Relaxed structures: Cu2HgSnSe4

Biaxial strain was applied to Cu2HgSnSe4 in the (001) plane. Positive strain is tensile. The atoms and the rest of the lattice relaxed, so that the only stress is the imposed one.

Cu2HgSnSe4 (I-42m), relaxed in AM05 (SIESTA):
{"group": "I-42m", "cell": {"a": 5.899, "c": 11.527}, "sites": [["Cu", "4d", 0, 0.5, 0.25], ["Hg", "2a", 0, 0, 0], ["Se", "8i", 0.2456, 0.2456, 0.3576], ["Sn", "2b", 0, 0, 0.5]]}

Cu2HgSnSe4 (I-42m), -2% biaxial strain in the (001) plane, relaxed in r2SCAN (VASP):
{"group": "I-42m", "cell": {"a": 5.751, "c": 11.792}, "sites": [["Cu", "4d", 0, 0.5, 0.25], ["Hg", "2a", 0, 0, 0], ["Se", "8i", 0.2428, 0.2428, 0.3589], ["Sn", "2b", 0, 0, 0.5]]}

Cu2HgSnSe4 (I-42m), -2% biaxial strain in the (001) plane, relaxed in PBEsol (GPAW):
{"group": "I-42m", "cell": {"a": 5.712, "c": 11.743}, "sites": [["Cu", "4d", 0, 0.5, 0.25], ["Hg", "2a", 0, 0, 0], ["Se", "8i", 0.2446, 0.2446, 0.3578], ["Sn", "2b", 0, 0, 0.5]]}

Cu2HgSnSe4 (I-42m), -2% biaxial strain in the (001) plane, relaxed in AM05 (SIESTA):
{"group": "I-42m", "cell": {"a": 5.78, "c": 11.857}, "sites": [["Cu", "4d", 0, 0.5, 0.25], ["Hg", "2a", 0, 0, 0], ["Se", "8i", 0.2461, 0.2461, 0.3585], ["Sn", "2b", 0, 0, 0.5]]}

Cu2HgSnSe4 (I-42m), -1% biaxial strain in the (001) plane, relaxed in r2SCAN (VASP):
{"group": "I-42m", "cell": {"a": 5.809, "c": 11.639}, "sites": [["Cu", "4d", 0, 0.5, 0.25], ["Hg", "2a", 0, 0, 0], ["Se", "8i", 0.2425, 0.2425, 0.3586], ["Sn", "2b", 0, 0, 0.5]]}

Cu2HgSnSe4 (I-42m), -1% biaxial strain in the (001) plane, relaxed in PBEsol (GPAW):
{"group": "I-42m", "cell": {"a": 5.771, "c": 11.585}, "sites": [["Cu", "4d", 0, 0.5, 0.25], ["Hg", "2a", 0, 0, 0], ["Se", "8i", 0.2443, 0.2443, 0.3574], ["Sn", "2b", 0, 0, 0.5]]}

Cu2HgSnSe4 (I-42m), -1% biaxial strain in the (001) plane, relaxed in AM05 (SIESTA):
{"group": "I-42m", "cell": {"a": 5.839, "c": 11.696}, "sites": [["Cu", "4d", 0, 0.5, 0.25], ["Hg", "2a", 0, 0, 0], ["Se", "8i", 0.2459, 0.2459, 0.358], ["Sn", "2b", 0, 0, 0.5]]}

Cu2HgSnSe4 (I-42m), +1% biaxial strain in the (001) plane, relaxed in r2SCAN (VASP):
{"group": "I-42m", "cell": {"a": 5.927, "c": 11.33}, "sites": [["Cu", "4d", 0, 0.5, 0.25], ["Hg", "2a", 0, 0, 0], ["Se", "8i", 0.242, 0.242, 0.3578], ["Sn", "2b", 0, 0, 0.5]]}

Cu2HgSnSe4 (I-42m), +1% biaxial strain in the (001) plane, relaxed in PBEsol (GPAW):
{"group": "I-42m", "cell": {"a": 5.887, "c": 11.267}, "sites": [["Cu", "4d", 0, 0.5, 0.25], ["Hg", "2a", 0, 0, 0], ["Se", "8i", 0.2439, 0.2439, 0.3565], ["Sn", "2b", 0, 0, 0.5]]}

Cu2HgSnSe4 (I-42m), +1% biaxial strain in the (001) plane, relaxed in AM05 (SIESTA):
{"group": "I-42m", "cell": {"a": 5.957, "c": 11.363}, "sites": [["Cu", "4d", 0, 0.5, 0.25], ["Hg", "2a", 0, 0, 0], ["Se", "8i", 0.2454, 0.2454, 0.3571], ["Sn", "2b", 0, 0, 0.5]]}

Cu2HgSnSe4 (I-42m), +2% biaxial strain in the (001) plane, relaxed in r2SCAN (VASP):
{"group": "I-42m", "cell": {"a": 5.985, "c": 11.168}, "sites": [["Cu", "4d", 0, 0.5, 0.25], ["Hg", "2a", 0, 0, 0], ["Se", "8i", 0.2417, 0.2417, 0.3573], ["Sn", "2b", 0, 0, 0.5]]}

Cu2HgSnSe4 (I-42m), +2% biaxial strain in the (001) plane, relaxed in PBEsol (GPAW):
{"group": "I-42m", "cell": {"a": 5.946, "c": 11.103}, "sites": [["Cu", "4d", 0, 0.5, 0.25], ["Hg", "2a", 0, 0, 0], ["Se", "8i", 0.2437, 0.2437, 0.356], ["Sn", "2b", 0, 0, 0.5]]}

Cu2HgSnSe4 (I-42m), +2% biaxial strain in the (001) plane, relaxed in AM05 (SIESTA):
{"group": "I-42m", "cell": {"a": 6.016, "c": 11.197}, "sites": [["Cu", "4d", 0, 0.5, 0.25], ["Hg", "2a", 0, 0, 0], ["Se", "8i", 0.2452, 0.2452, 0.3566], ["Sn", "2b", 0, 0, 0.5]]}

Cu2HgSnSe4 (I-42m), +2% biaxial strain in the (001) plane, other dimensions held, relaxed in r2SCAN (VASP):
{"group": "I-42m", "cell": {"a": 5.985, "c": 11.487}, "sites": [["Cu", "4d", 0, 0.5, 0.25], ["Hg", "2a", 0, 0, 0], ["Se", "8i", 0.2414, 0.2414, 0.3583], ["Sn", "2b", 0, 0, 0.5]]}

Cu2HgSnSe4 (I-42m), +2% biaxial strain in the (001) plane, other dimensions held, relaxed in PBEsol (GPAW):
{"group": "I-42m", "cell": {"a": 5.946, "c": 11.427}, "sites": [["Cu", "4d", 0, 0.5, 0.25], ["Hg", "2a", 0, 0, 0], ["Se", "8i", 0.2435, 0.2435, 0.3569], ["Sn", "2b", 0, 0, 0.5]]}

Cu2HgSnSe4 (I-42m), +2% biaxial strain in the (001) plane, other dimensions held, relaxed in AM05 (SIESTA):
{"group": "I-42m", "cell": {"a": 6.016, "c": 11.531}, "sites": [["Cu", "4d", 0, 0.5, 0.25], ["Hg", "2a", 0, 0, 0], ["Se", "8i", 0.2452, 0.2452, 0.3576], ["Sn", "2b", 0, 0, 0.5]]}
